Relaxed structures: SrCaMg2Cu4

A uniaxial stress strained SrCaMg2Cu4 along [100]. Positive strain is tensile. The atoms and the rest of the lattice relaxed, so that the only stress is the imposed one.

SrCaMg2Cu4 (P4/mmm), relaxed in r2SCAN (VASP):
{"group": "P4/mmm", "cell": {"a": 3.45, "c": 26.524}, "sites": [["Ca", "2g", 0, 0, 0.3784], ["Cu", "2h", 0.5, 0.5, 0.0465], ["Cu", "2h", 0.5, 0.5, 0.2107], ["Cu", "2h", 0.5, 0.5, 0.3048], ["Cu", "2h", 0.5, 0.5, 0.4525], ["Mg", "1a", 0, 0, 0], ["Mg", "1b", 0, 0, 0.5], ["Mg", "2g", 0, 0, 0.2565], ["Sr", "2g", 0, 0, 0.1284]]}

SrCaMg2Cu4 (P4/mmm), relaxed in PBEsol (VASP):
{"group": "P4/mmm", "cell": {"a": 3.424, "c": 26.313}, "sites": [["Ca", "2g", 0, 0, 0.3783], ["Cu", "2h", 0.5, 0.5, 0.0472], ["Cu", "2h", 0.5, 0.5, 0.2097], ["Cu", "2h", 0.5, 0.5, 0.3054], ["Cu", "2h", 0.5, 0.5, 0.4516], ["Mg", "1a", 0, 0, 0], ["Mg", "1b", 0, 0, 0.5], ["Mg", "2g", 0, 0, 0.2564], ["Sr", "2g", 0, 0, 0.1283]]}

SrCaMg2Cu4 (P4/mmm), -2% uniaxial strain along [100], relaxed in r2SCAN (VASP):
{"group": "Pmmm", "cell": {"a": 3.382, "b": 3.483, "c": 26.7}, "sites": [["Ca", "2q", 0, 0, 0.3784], ["Cu", "2t", 0.5, 0.5, 0.0466], ["Cu", "2t", 0.5, 0.5, 0.2104], ["Cu", "2t", 0.5, 0.5, 0.3047], ["Cu", "2t", 0.5, 0.5, 0.4524], ["Mg", "1a", 0, 0, 0], ["Mg", "1c", 0, 0, 0.5], ["Mg", "2q", 0, 0, 0.2565], ["Sr", "2q", 0, 0, 0.1284]]}

SrCaMg2Cu4 (P4/mmm), -2% uniaxial strain along [100], relaxed in PBEsol (VASP):
{"group": "Pmmm", "cell": {"a": 3.355, "b": 3.456, "c": 26.506}, "sites": [["Ca", "2q", 0, 0, 0.3784], ["Cu", "2t", 0.5, 0.5, 0.0473], ["Cu", "2t", 0.5, 0.5, 0.2097], ["Cu", "2t", 0.5, 0.5, 0.3055], ["Cu", "2t", 0.5, 0.5, 0.4516], ["Mg", "1a", 0, 0, 0], ["Mg", "1c", 0, 0, 0.5], ["Mg", "2q", 0, 0, 0.2565], ["Sr", "2q", 0, 0, 0.1284]]}

SrCaMg2Cu4 (P4/mmm), -1% uniaxial strain along [100], relaxed in r2SCAN (VASP):
{"group": "Pmmm", "cell": {"a": 3.416, "b": 3.467, "c": 26.589}, "sites": [["Ca", "2q", 0, 0, 0.3784], ["Cu", "2t", 0.5, 0.5, 0.0465], ["Cu", "2t", 0.5, 0.5, 0.2106], ["Cu", "2t", 0.5, 0.5, 0.3047], ["Cu", "2t", 0.5, 0.5, 0.4524], ["Mg", "1a", 0, 0, 0], ["Mg", "1c", 0, 0, 0.5], ["Mg", "2q", 0, 0, 0.2565], ["Sr", "2q", 0, 0, 0.1284]]}

SrCaMg2Cu4 (P4/mmm), -1% uniaxial strain along [100], relaxed in PBEsol (VASP):
{"group": "Pmmm", "cell": {"a": 3.389, "b": 3.442, "c": 26.383}, "sites": [["Ca", "2q", 0, 0, 0.3783], ["Cu", "2t", 0.5, 0.5, 0.0473], ["Cu", "2t", 0.5, 0.5, 0.2097], ["Cu", "2t", 0.5, 0.5, 0.3054], ["Cu", "2t", 0.5, 0.5, 0.4516], ["Mg", "1a", 0, 0, 0], ["Mg", "1c", 0, 0, 0.5], ["Mg", "2q", 0, 0, 0.2564], ["Sr", "2q", 0, 0, 0.1283]]}

SrCaMg2Cu4 (P4/mmm), +1% uniaxial strain along [100], relaxed in r2SCAN (VASP):
{"group": "Pmmm", "cell": {"a": 3.429, "b": 3.485, "c": 26.496}, "sites": [["Ca", "2q", 0, 0, 0.1216], ["Cu", "2t", 0.5, 0.5, 0.0475], ["Cu", "2t", 0.5, 0.5, 0.1952], ["Cu", "2t", 0.5, 0.5, 0.2892], ["Cu", "2t", 0.5, 0.5, 0.4535], ["Mg", "1a", 0, 0, 0], ["Mg", "1c", 0, 0, 0.5], ["Mg", "2q", 0, 0, 0.2435], ["Sr", "2q", 0, 0, 0.3716]]}

SrCaMg2Cu4 (P4/mmm), +1% uniaxial strain along [100], relaxed in PBEsol (VASP):
{"group": "Pmmm", "cell": {"a": 3.401, "b": 3.458, "c": 26.291}, "sites": [["Ca", "2q", 0, 0, 0.1217], ["Cu", "2t", 0.5, 0.5, 0.0484], ["Cu", "2t", 0.5, 0.5, 0.1946], ["Cu", "2t", 0.5, 0.5, 0.2902], ["Cu", "2t", 0.5, 0.5, 0.4528], ["Mg", "1a", 0, 0, 0], ["Mg", "1c", 0, 0, 0.5], ["Mg", "2q", 0, 0, 0.2436], ["Sr", "2q", 0, 0, 0.3717]]}

SrCaMg2Cu4 (P4/mmm), +2% uniaxial strain along [100], relaxed in r2SCAN (VASP):
{"group": "Pmmm", "cell": {"a": 3.401, "b": 3.52, "c": 26.519}, "sites": [["Ca", "2q", 0, 0, 0.1215], ["Cu", "2t", 0.5, 0.5, 0.0476], ["Cu", "2t", 0.5, 0.5, 0.1951], ["Cu", "2t", 0.5, 0.5, 0.2893], ["Cu", "2t", 0.5, 0.5, 0.4535], ["Mg", "1a", 0, 0, 0], ["Mg", "1c", 0, 0, 0.5], ["Mg", "2q", 0, 0, 0.2434], ["Sr", "2q", 0, 0, 0.3715]]}

SrCaMg2Cu4 (P4/mmm), +2% uniaxial strain along [100], relaxed in PBEsol (VASP):
{"group": "Pmmm", "cell": {"a": 3.361, "b": 3.492, "c": 26.378}, "sites": [["Ca", "2q", 0, 0, 0.1216], ["Cu", "2t", 0.5, 0.5, 0.0484], ["Cu", "2t", 0.5, 0.5, 0.1946], ["Cu", "2t", 0.5, 0.5, 0.2903], ["Cu", "2t", 0.5, 0.5, 0.4527], ["Mg", "1a", 0, 0, 0], ["Mg", "1c", 0, 0, 0.5], ["Mg", "2q", 0, 0, 0.2436], ["Sr", "2q", 0, 0, 0.3716]]}

SrCaMg2Cu4 (P4/mmm), +2% uniaxial strain along [100], other dimensions held, relaxed in r2SCAN (VASP):
{"group": "Pmmm", "cell": {"a": 3.451, "b": 3.52, "c": 26.522}, "sites": [["Ca", "2q", 0, 0, 0.1215], ["Cu", "2t", 0.5, 0.5, 0.0474], ["Cu", "2t", 0.5, 0.5, 0.1953], ["Cu", "2t", 0.5, 0.5, 0.2889], ["Cu", "2t", 0.5, 0.5, 0.4537], ["Mg", "1a", 0, 0, 0], ["Mg", "1c", 0, 0, 0.5], ["Mg", "2q", 0, 0, 0.2434], ["Sr", "2q", 0, 0, 0.3715]]}

SrCaMg2Cu4 (P4/mmm), +2% uniaxial strain along [100], other dimensions held, relaxed in PBEsol (VASP):
{"group": "Pmmm", "cell": {"a": 3.424, "b": 3.492, "c": 26.312}, "sites": [["Ca", "2q", 0, 0, 0.1216], ["Cu", "2t", 0.5, 0.5, 0.0482], ["Cu", "2t", 0.5, 0.5, 0.1947], ["Cu", "2t", 0.5, 0.5, 0.29], ["Cu", "2t", 0.5, 0.5, 0.453], ["Mg", "1a", 0, 0, 0], ["Mg", "1c", 0, 0, 0.5], ["Mg", "2q", 0, 0, 0.2436], ["Sr", "2q", 0, 0, 0.3716]]}
